Computed properties of WRu3CoSi5 (P4mm)

The starting structure is that of RuSi (Pm-3m), with 1/5 of the Ru replaced by Co and 1/5 of the Ru replaced by W in one ordered arrangement.

Method
Structure relaxed by r2SCAN in our DFT code. Relaxed separately: the hybrid HSE06 (our DFT code), PBEsol (our DFT code) and the machine-learned potential PET-OMat-S.

Computing times, on virtual CPUs of a shared AMD EPYC server
Method | k-points | One run
r2SCAN (our DFT code) | 11×11×2 | 88 s on 1 CPU
r2SCAN (VASP) | 11×11×2 | not given
PBEsol (our DFT code) | 11×11×2 | 54 s on 1 CPU
r2SCAN+rVV10 (our DFT code) | 11×11×2 | 54 s on 1 CPU
mBEEF (VASP) | 11×11×2 | not given
HSE06 (our DFT code) | 10×10×2 | 1.7 min on 4 CPUs
HSE12s (our DFT code) | 10×10×2 | 2 min on 4 CPUs
PET-OMat-S | n/a | under 1 s on 1 CPU
One run is the wall time to compute the 10-atom cell from scratch, at fixed geometry with those k-points, plus any analysis of its bands, orbitals and charges, which differs between methods.

The properties listed below are for a state with no moment on Co. HSE06 tends to make a metal's bands too wide and its moments too large, so a GGA is often nearer to measurement. The density of states is a broadened average over interpolated bands, and can be 20% or more from the value at the Fermi level itself.

Structure
The crystal is tetragonal (P4mm). Its primitive cell in POSCAR format:
WRu3CoSi5
1.0
-2.9114 0 0
0 -2.9114 0
0 0 14.5144
Si Co Ru W
5 1 3 1
Direct
0.5 0.5 0.0918
0.5 0.5 0.2932
0.5 0.5 0.5119
0.5 0.5 0.7134
0.5 0.5 0.8898
0 0 0.8021
0 0 0.9904
0 0 0.1914
0 0 0.6135
0 0 0.4025

Properties
Property | r2SCAN | HSE06 | PBEsol | PET-OMat-S
Formation energy (eV/atom) | −0.380 | −0.449 | −0.503 | −0.409
Volume per atom (Å³) | 12.30 | 12.17 | 12.28 | 12.63
Bulk modulus (GPa) | n/a | n/a | 258 | 229
Density of states at E_F (states/eV per atom) | 0.46 | 0.38 | 0.48 | n/a
Shear modulus (GPa) | n/a | n/a | 85 | 86
Debye temperature from elasticity (K) | n/a | n/a | 439 | 443
Highest phonon at Γ (cm⁻¹) | n/a | 472 | 455 | 448

It has no band gap in r2SCAN, and the states at the Fermi level are mainly W d, Co d and Ru d. It has none in HSE06 or HSE12s either.

Stability
At 0 K, PBEsol finds no imaginary vibration at the zone centre.